RbKSb2S4 (C2)

The starting structure is a calculated one from the Open Quantum Materials Database.

HSE06: hybrid DFT (our DFT code), gave the structure
r2SCAN: meta-GGA DFT (our DFT code), relaxed for itself
MACE-MPA-0: machine-learned potential, relaxed for itself

Computing times, on virtual CPUs of a shared AMD EPYC server
Method | k-points | One run
HSE06 (our DFT code) | 4×4×4 | 96 s on 2 CPUs
HSE06 (VASP) | 3×3×3 | not given
r2SCAN (our DFT code) | 4×4×4 | 76 s on 1 CPU
r2SCAN+D3(BJ) (our DFT code) | 4×4×4 | 38 s on 1 CPU
TASK (VASP) | 4×4×4 | not given
HISS (our DFT code) | 2×2×2 | 38 s on 1 CPU
MACE-MPA-0 | n/a | under 1 s on 1 CPU
One run is the wall time to compute the 8-atom cell from scratch, at fixed geometry with those k-points, plus any analysis of its bands, orbitals and charges, which differs between methods. Semilocal runs correct the energies, forces and stresses of HSE06 (VASP) for a coarse k-mesh, and a single run's time leaves them out.

Spin-orbit coupling is left out of the properties listed below, though the crystal holds Sb. The formation energy's elemental references include the S8 molecule.

Monoclinic, C2 (No. 5), with a = 8.978 Å, b = 9.748 Å, c = 6.895 Å, β = 121.2°
S 4c (0.197, 0.429, 0.466), 4c (0.302, 0.788, 0.032)
K 2b (0, 0.713, 1/2)
Rb 2a (0, 0.005, 0)
Sb 2a (0, 0.442, 0), 2b (0, 0.275, 1/2)

At 0 K, PBEsol in our DFT code finds no imaginary vibration at the zone centre, though MACE-MPA-0 finds almost no stiffness against one strain.

Property | Method and value
Band gap (eV) | HSE06 gives 2.46, r2SCAN gives 1.93
Formation energy (eV/atom) | HSE06 gives −0.799, r2SCAN gives −0.880, MACE-MPA-0 gives −0.745
Volume per atom (Å³) | HSE06 gives 32.28, r2SCAN gives 31.58, MACE-MPA-0 gives 33.17
Harmonic-mean electron mass (m_e) | r2SCAN gives 0.544
Harmonic-mean hole mass (m_e) | r2SCAN gives 1.14
Highest TO phonon at Γ (cm⁻¹) | MACE-MPA-0 gives 320

In HSE06 the gap is indirect. TASK in the program VASP disagrees on the harmonic-mean hole mass, giving 1.44 m_e. Local-orbital AM05 in the program SIESTA disagrees on the harmonic-mean hole mass, giving 1.44 m_e.